Relaxed structures: InAlPSb

Films of InAlPSb with (11-20) faces were cut to different thicknesses. Each has the bulk's composition, and bare surfaces. Indices refer to the conventional cell of the ordered crystal (P3m1). The in-plane lattice was held at the bulk's, and all atoms relaxed.

InAlPSb (P3m1), relaxed in HSE06:
{"group": "P3m1", "cell": {"a": 4.241, "c": 14.024}, "sites": [["Al", "1a", 0, 0, 0.5017], ["Al", "1a", 0, 0, 0.999], ["In", "1b", "1/3", "2/3", 0.2732], ["In", "1b", "1/3", "2/3", 0.73], ["P", "1a", 0, 0, 0.6711], ["P", "1b", "1/3", "2/3", 0.4554], ["Sb", "1a", 0, 0, 0.188], ["Sb", "1b", "1/3", "2/3", 0.9317]]}

InAlPSb (P3m1), relaxed in PBEsol:
{"group": "P3m1", "cell": {"a": 4.229, "c": 13.988}, "sites": [["Al", "1a", 0, 0, 0.5013], ["Al", "1a", 0, 0, 0.9984], ["In", "1b", "1/3", "2/3", 0.2749], ["In", "1b", "1/3", "2/3", 0.729], ["P", "1a", 0, 0, 0.6712], ["P", "1b", "1/3", "2/3", 0.4566], ["Sb", "1a", 0, 0, 0.1879], ["Sb", "1b", "1/3", "2/3", 0.9308]]}

The (11-20) surface of InAlPSb (P3m1), 4.2 Å film, relaxed in HSE06:
16
Lattice="14.0222 0 0 0 7.347 0 0 0 15.1145" pbc="T T F"
Sb 11.544 6.1 5.94
Sb 0.976 3.645 6.143
P 4.69 5.99 6.406
P 7.862 3.846 6.682
Al 13.879 5.806 7.144
In 3.547 3.914 7.199
In 10.267 4.053 7.333
Al 6.828 5.83 7.258
In 10.267 0.379 7.782
In 3.547 0.24 7.916
Al 6.828 2.156 7.857
Al 13.879 2.132 7.971
P 7.862 0.173 8.433
P 4.69 2.316 8.709
Sb 0.976 7.319 8.971
Sb 11.544 2.427 9.175

The (11-20) surface of InAlPSb (P3m1), 4.2 Å film, relaxed in PBEsol:
16
Lattice="13.9883 0 0 0 7.3245 0 0 0 15.1145" pbc="T T F"
Sb 11.52 6.06 5.942
Sb 0.981 3.662 6.125
P 4.678 5.964 6.39
P 7.844 3.838 6.649
In 3.537 3.896 7.213
Al 13.843 5.798 7.176
Al 6.812 5.817 7.268
In 10.235 4.03 7.351
In 10.235 0.368 7.764
Al 6.812 2.154 7.846
In 3.537 0.234 7.901
Al 13.843 2.136 7.939
P 7.844 0.176 8.466
P 4.678 2.301 8.725
Sb 0.981 -0.001 8.989
Sb 11.52 2.398 9.172

The (11-20) surface of InAlPSb (P3m1), 4.2 Å film, relaxed in r2SCAN:
16
Lattice="14.0495 0 0 0 7.3528 0 0 0 15.1145" pbc="T T F"
Sb 11.568 6.105 5.936
Sb 0.977 3.646 6.146
P 4.701 5.99 6.41
P 7.878 3.853 6.694
Al 13.906 5.813 7.138
In 3.551 3.913 7.2
In 10.288 4.059 7.338
Al 6.841 5.836 7.258
In 10.288 0.383 7.777
In 3.551 0.237 7.915
Al 6.841 2.159 7.857
Al 13.906 2.136 7.977
P 7.878 0.176 8.42
P 4.701 2.314 8.704
Sb 0.977 7.323 8.969
Sb 11.568 2.429 9.178

The (11-20) surface of InAlPSb (P3m1), 6.3 Å film, relaxed in HSE06:
24
Lattice="14.0222 0 0 0 7.347 0 0 0 17.2291" pbc="T T F"
Sb 11.396 6.37 6.014
Sb 0.942 3.432 6.164
P 4.689 6.247 6.393
P 7.684 3.648 6.574
In 10.145 4.031 6.773
Al 13.825 5.702 6.84
In 3.587 4.042 6.867
Al 6.827 5.755 7.089
P 7.789 0.022 8.615
Sb 11.512 2.415 8.615
P 4.657 2.457 8.615
Al 7.078 2.539 8.615
Al 0.205 2.553 8.615
In 10.422 7.148 8.615
Sb 0.996 7.308 8.615
In 3.914 7.307 8.615
Al 6.827 5.755 10.14
In 3.587 4.042 10.362
Al 13.825 5.702 10.389
In 10.145 4.031 10.456
P 7.684 3.648 10.655
P 4.689 6.247 10.837
Sb 0.942 3.432 11.065
Sb 11.396 6.37 11.215

The (11-20) surface of InAlPSb (P3m1), 6.3 Å film, relaxed in PBEsol:
24
Lattice="13.9883 0 0 0 7.3245 0 0 0 17.2291" pbc="T T F"
Sb 11.369 6.355 6.025
Sb 0.942 3.419 6.157
P 4.671 6.238 6.382
P 7.662 3.629 6.56
In 10.118 4.024 6.805
In 3.573 4.039 6.891
Al 13.786 5.675 6.877
Al 6.805 5.73 7.108
P 7.769 0.037 8.615
P 4.655 2.444 8.615
Sb 11.492 2.381 8.615
Al 7.075 2.542 8.615
Al 0.214 2.575 8.615
In 10.382 7.093 8.615
Sb 1.011 7.305 8.615
In 3.916 7.274 8.615
Al 6.805 5.73 10.122
In 3.573 4.039 10.339
In 10.118 4.024 10.424
Al 13.786 5.675 10.352
P 7.662 3.629 10.669
P 4.671 6.238 10.848
Sb 0.942 3.419 11.072
Sb 11.369 6.355 11.204

The (11-20) surface of InAlPSb (P3m1), 6.3 Å film, relaxed in r2SCAN:
24
Lattice="14.0495 0 0 0 7.3528 0 0 0 17.2291" pbc="T T F"
Sb 11.42 6.374 6.011
Sb 0.942 3.44 6.161
P 4.701 6.25 6.392
P 7.699 3.655 6.576
In 10.164 4.031 6.77
Al 13.854 5.715 6.833
In 3.592 4.044 6.868
Al 6.841 5.761 7.088
P 7.804 0.023 8.615
Sb 11.534 2.411 8.615
P 4.671 2.454 8.615
Al 7.091 2.539 8.615
Al 0.2 2.556 8.615
In 10.44 7.146 8.615
Sb 0.999 7.317 8.615
In 3.917 7.311 8.615
Al 6.841 5.761 10.141
In 3.592 4.044 10.361
Al 13.854 5.715 10.396
In 10.164 4.031 10.459
P 7.699 3.655 10.654
P 4.701 6.25 10.837
Sb 0.942 3.44 11.068
Sb 11.42 6.374 11.218

The (11-20) surface of InAlPSb (P3m1), 8.5 Å film, relaxed in HSE06:
32
Lattice="14.0222 0 0 0 7.347 0 0 0 19.3436" pbc="T T F"
Sb 11.4 6.304 5.841
Sb 0.957 3.485 6.115
P 4.667 6.189 6.427
P 7.675 3.695 6.708
In 10.128 4.092 6.882
Al 13.78 5.697 6.864
In 3.552 4.027 7.031
Al 6.759 5.757 7.272
In 10.364 7.237 8.331
Al 0.118 2.499 8.456
In 3.821 7.338 8.524
Sb 11.462 2.436 8.647
Al 7.082 2.484 8.649
Sb 0.954 7.315 8.607
P 7.779 0.036 8.667
P 4.668 2.43 8.678
Sb 0.954 3.642 10.737
P 7.779 3.71 10.677
P 4.668 6.103 10.666
Sb 11.462 6.109 10.696
Al 7.082 6.158 10.694
In 3.821 3.664 10.82
Al 0.118 6.173 10.888
In 10.364 3.563 11.013
Al 6.759 2.083 12.071
In 3.552 0.353 12.312
In 10.128 0.418 12.461
Al 13.78 2.024 12.48
P 7.675 0.022 12.636
P 4.667 2.516 12.917
Sb 0.957 7.159 13.229
Sb 11.4 2.63 13.503

The (11-20) surface of InAlPSb (P3m1), 8.5 Å film, relaxed in PBEsol:
32
Lattice="13.9883 0 0 0 7.3245 0 0 0 19.3436" pbc="T T F"
Sb 11.375 6.279 5.839
Sb 0.96 3.475 6.11
P 4.645 6.174 6.43
P 7.654 3.681 6.705
In 10.101 4.095 6.933
Al 13.735 5.664 6.902
In 3.534 4.022 7.071
Al 6.729 5.732 7.305
In 10.336 7.198 8.321
Al 0.123 2.512 8.455
In 3.811 7.309 8.536
Sb 0.957 7.306 8.611
P 7.766 0.049 8.669
P 4.667 2.413 8.683
Sb 11.437 2.413 8.668
Al 7.081 2.482 8.659
Sb 0.957 3.644 10.732
P 7.766 3.711 10.675
P 4.667 6.076 10.661
Al 7.081 6.144 10.685
Sb 11.437 6.076 10.675
In 3.811 3.647 10.807
Al 0.123 6.174 10.888
In 10.336 3.535 11.022
Al 6.729 2.069 12.038
In 3.534 0.359 12.273
In 10.101 0.433 12.41
Al 13.735 2.002 12.441
P 7.654 0.019 12.638
P 4.645 2.512 12.914
Sb 0.96 7.137 13.234
Sb 11.375 2.617 13.504

The (11-20) surface of InAlPSb (P3m1), 8.5 Å film, relaxed in r2SCAN:
32
Lattice="14.0495 0 0 0 7.3528 0 0 0 19.3436" pbc="T T F"
Sb 11.424 6.312 5.833
Sb 0.957 3.488 6.115
P 4.677 6.193 6.426
P 7.695 3.704 6.715
Al 13.811 5.708 6.849
In 10.152 4.097 6.882
In 3.556 4.03 7.031
Al 6.774 5.766 7.262
In 10.38 7.234 8.33
Al 0.115 2.501 8.46
In 3.825 7.342 8.525
Sb 11.484 2.431 8.645
Sb 0.956 7.32 8.598
P 7.791 0.037 8.661
P 4.68 2.429 8.675
Al 7.094 2.486 8.651
Sb 0.956 3.644 10.745
P 7.791 3.713 10.683
P 4.68 6.106 10.669
Sb 11.484 6.107 10.699
Al 7.094 6.162 10.693
In 3.825 3.666 10.819
Al 0.115 6.177 10.884
In 10.38 3.558 11.014
Al 6.774 2.09 12.082
In 3.556 0.353 12.312
In 10.152 0.421 12.461
Al 13.811 2.032 12.495
P 7.695 0.028 12.629
P 4.677 2.517 12.917
Sb 0.957 7.165 13.229
Sb 11.424 2.635 13.51

The (11-20) surface of InAlPSb (P3m1), 10.6 Å film, relaxed in HSE06:
40
Lattice="14.0222 0 0 0 7.347 0 0 0 21.4582" pbc="T T F"
Sb 11.365 6.346 5.845
Sb 0.958 3.481 6.103
P 4.667 6.221 6.476
P 7.636 3.692 6.767
In 10.089 4.101 6.775
Al 13.761 5.695 6.813
In 3.544 4.049 7.012
Al 6.738 5.755 7.338
In 10.338 7.229 8.369
Sb 11.47 2.42 8.459
Al 0.125 2.5 8.451
Sb 0.949 7.319 8.533
P 4.651 2.422 8.65
In 3.814 7.328 8.6
P 7.764 0.042 8.744
Al 7.053 2.482 8.722
Sb 0.968 3.629 10.729
In 10.317 3.578 10.729
In 3.821 3.677 10.729
P 7.737 3.674 10.729
Al 0.044 6.116 10.729
P 4.681 6.124 10.729
Al 7.095 6.126 10.729
Sb 11.399 6.135 10.729
P 7.764 0.042 12.714
Al 7.053 2.482 12.736
P 4.651 2.422 12.808
Sb 0.949 7.319 12.925
In 3.814 7.328 12.859
Sb 11.47 2.42 12.999
Al 0.125 2.5 13.008
In 10.338 7.229 13.089
Al 6.738 5.755 14.12
In 3.544 4.049 14.446
Al 13.761 5.695 14.646
P 7.636 3.692 14.691
In 10.089 4.101 14.683
P 4.667 6.221 14.983
Sb 0.958 3.481 15.355
Sb 11.365 6.346 15.613

The (11-20) surface of InAlPSb (P3m1), 10.6 Å film, relaxed in PBEsol:
40
Lattice="13.9883 0 0 0 7.3245 0 0 0 21.4582" pbc="T T F"
Sb 11.338 6.336 5.862
Sb 0.959 3.466 6.105
P 4.644 6.208 6.48
P 7.609 3.674 6.764
In 10.058 4.107 6.818
Al 13.713 5.657 6.857
In 3.522 4.049 7.055
Al 6.705 5.727 7.376
In 10.307 7.189 8.38
Sb 11.445 2.4 8.465
Al 0.13 2.509 8.457
Sb 0.954 7.307 8.534
In 3.806 7.299 8.614
P 4.647 2.407 8.655
Al 7.047 2.478 8.731
P 7.748 0.051 8.751
Sb 0.98 3.626 10.729
In 10.293 3.556 10.729
In 3.824 3.664 10.729
P 7.723 3.671 10.729
Al 0.053 6.109 10.729
P 4.681 6.101 10.729
Al 7.094 6.109 10.729
Sb 11.377 6.108 10.729
P 7.748 0.051 12.707
Al 7.047 2.478 12.727
P 4.647 2.407 12.803
In 3.806 7.299 12.844
Sb 0.954 7.307 12.924
Sb 11.445 2.4 12.993
Al 0.13 2.509 13.001
In 10.307 7.189 13.078
Al 6.705 5.727 14.082
In 3.522 4.049 14.403
In 10.058 4.107 14.64
Al 13.713 5.657 14.601
P 7.609 3.674 14.694
P 4.644 6.208 14.978
Sb 0.959 3.466 15.353
Sb 11.338 6.336 15.596

The (11-20) surface of InAlPSb (P3m1), 10.6 Å film, relaxed in r2SCAN:
40
Lattice="14.0495 0 0 0 7.3528 0 0 0 21.4582" pbc="T T F"
Sb 11.39 6.353 5.838
Sb 0.959 3.487 6.097
P 4.677 6.226 6.474
P 7.655 3.7 6.77
In 10.112 4.104 6.773
Al 13.792 5.705 6.8
In 3.549 4.053 7.012
Al 6.753 5.764 7.328
Al 0.122 2.502 8.448
In 10.354 7.228 8.366
Sb 11.493 2.416 8.457
Sb 0.951 7.325 8.527
P 4.663 2.422 8.649
In 3.818 7.334 8.599
P 7.776 0.042 8.741
Al 7.065 2.484 8.721
Sb 0.968 3.632 10.729
In 10.334 3.575 10.729
In 3.824 3.679 10.729
P 7.75 3.675 10.729
Al 0.043 6.122 10.729
P 4.691 6.128 10.729
Al 7.105 6.131 10.729
Sb 11.423 6.136 10.729
P 7.776 0.042 12.718
Al 7.065 2.484 12.737
P 4.663 2.422 12.81
Sb 0.951 7.325 12.931
In 3.818 7.334 12.859
Sb 11.493 2.416 13.002
Al 0.122 2.502 13.011
In 10.354 7.228 13.092
Al 6.753 5.764 14.13
In 3.549 4.053 14.446
P 7.655 3.7 14.688
In 10.112 4.104 14.685
Al 13.792 5.705 14.659
P 4.677 6.226 14.984
Sb 0.959 3.487 15.361
Sb 11.39 6.353 15.621
